Relaxed structures: CdZnS2

One point defect at a time was put into CdZnS2: S vacancy (next to 1 Cd and 3 Zn); Zn vacancy; Cd vacancy. The perfect cell has 28 atoms. Its lattice was held, and the atoms relaxed.

CdZnS2 (R3m), relaxed in LDA (SIESTA):
{"group": "R3m", "cell": {"a": 3.913, "c": 19.396}, "sites": [["Cd", "3a", 0, 0, 0.5021], ["S", "3a", 0, 0, 0.1182], ["S", "3a", 0, 0, 0.6304], ["Zn", "3a", 0, 0, 0.9994]]}

A neutral S vacancy (next to 1 Cd and 3 Zn) in CdZnS2 (R3m), 28-atom cell, relaxed in PBEsol (VASP):
{"group": "R3", "cell": {"a": 10.427, "c": 19.557}, "sites": [["Cd", "3a", 0, 0, 0.0152], ["Cd", "9b", 0.0489, 0.8009, 0.7414], ["Cd", "9b", 0.1423, 0.4224, 0.0753], ["S", "3a", 0, 0, 0.4562], ["S", "9b", 0.0406, 0.8047, 0.6106], ["S", "9b", 0.0438, 0.832, 0.1157], ["S", "9b", 0.1438, 0.4326, 0.9446], ["S", "9b", 0.1468, 0.4324, 0.4584], ["Zn", "3a", 0, 0, 0.5744], ["Zn", "9b", 0.0437, 0.8115, 0.2337], ["Zn", "9b", 0.1257, 0.4057, 0.5747]]}

A neutral S vacancy (next to 1 Cd and 3 Zn) in CdZnS2 (R3m), 28-atom cell, relaxed in LDA (SIESTA):
{"group": "R3", "cell": {"a": 10.354, "c": 19.396}, "sites": [["Cd", "3a", 0, 0, 0.9852], ["Cd", "9b", 0.0532, 0.2445, 0.5909], ["Cd", "9b", 0.1329, 0.7139, 0.9258], ["S", "3a", 0, 0, 0.5442], ["S", "9b", 0.0463, 0.233, 0.2086], ["S", "9b", 0.0467, 0.2363, 0.7216], ["S", "9b", 0.137, 0.7082, 0.0564], ["S", "9b", 0.1674, 0.7098, 0.5525], ["Zn", "3a", 0, 0, 0.4251], ["Zn", "9b", 0.0504, 0.2483, 0.0903], ["Zn", "9b", 0.1466, 0.7121, 0.4326]]}

A neutral Zn vacancy in CdZnS2 (R3m), 28-atom cell, spin-polarized, relaxed in PBEsol (VASP):
{"group": "R3", "cell": {"a": 10.427, "c": 19.557}, "sites": [["Cd", "3a", 0, 0, 0.4966], ["Cd", "9b", 0.0466, 0.8074, 0.1611], ["Cd", "9b", 0.1501, 0.4397, 0.4993], ["S", "3a", 0, 0, 0.3685], ["S", "3a", 0, 0, 0.8925], ["S", "9b", 0.0493, 0.8025, 0.035], ["S", "9b", 0.0495, 0.8108, 0.5487], ["S", "9b", 0.1397, 0.4304, 0.3697], ["S", "9b", 0.1427, 0.4301, 0.8815], ["Zn", "9b", 0.0413, 0.803, 0.668], ["Zn", "9b", 0.1446, 0.4267, 0.0009]]}

A neutral Zn vacancy in CdZnS2 (R3m), 28-atom cell, spin-polarized, relaxed in LDA (SIESTA):
{"group": "R3", "cell": {"a": 10.354, "c": 19.396}, "sites": [["Cd", "3a", 0, 0, 0.503], ["Cd", "9b", 0.0429, 0.2237, 0.1667], ["Cd", "9b", 0.1417, 0.7135, 0.5064], ["S", "3a", 0, 0, 0.1025], ["S", "3a", 0, 0, 0.6312], ["S", "9b", 0.0436, 0.2361, 0.2963], ["S", "9b", 0.0463, 0.2372, 0.7857], ["S", "9b", 0.1431, 0.7161, 0.1191], ["S", "9b", 0.1433, 0.7138, 0.6331], ["Zn", "9b", 0.0524, 0.2412, 0.6653], ["Zn", "9b", 0.1357, 0.709, 0.9987]]}

A neutral Cd vacancy in CdZnS2 (R3m), 28-atom cell, spin-polarized, relaxed in PBEsol (VASP):
{"group": "R3", "cell": {"a": 10.427, "c": 19.557}, "sites": [["Cd", "9b", 0.0564, 0.8046, 0.737], ["Cd", "9b", 0.1454, 0.4156, 0.0721], ["S", "3a", 0, 0, 0.4524], ["S", "3a", 0, 0, 0.9434], ["S", "9b", 0.0388, 0.8331, 0.1189], ["S", "9b", 0.0467, 0.8077, 0.6069], ["S", "9b", 0.1415, 0.4264, 0.9422], ["S", "9b", 0.1465, 0.4259, 0.4523], ["Zn", "3a", 0, 0, 0.5721], ["Zn", "9b", 0.047, 0.8113, 0.236], ["Zn", "9b", 0.1487, 0.4363, 0.5722]]}

A neutral Cd vacancy in CdZnS2 (R3m), 28-atom cell, spin-polarized, relaxed in LDA (SIESTA):
{"group": "R3", "cell": {"a": 10.354, "c": 19.396}, "sites": [["Cd", "9b", 0.0639, 0.2521, 0.5942], ["Cd", "9b", 0.1371, 0.7232, 0.9298], ["S", "3a", 0, 0, 0.0519], ["S", "3a", 0, 0, 0.5484], ["S", "9b", 0.0484, 0.2404, 0.7241], ["S", "9b", 0.0539, 0.2403, 0.2147], ["S", "9b", 0.1403, 0.713, 0.0599], ["S", "9b", 0.1711, 0.7041, 0.5495], ["Zn", "3a", 0, 0, 0.4278], ["Zn", "9b", 0.0456, 0.2291, 0.0939], ["Zn", "9b", 0.1452, 0.7134, 0.431]]}
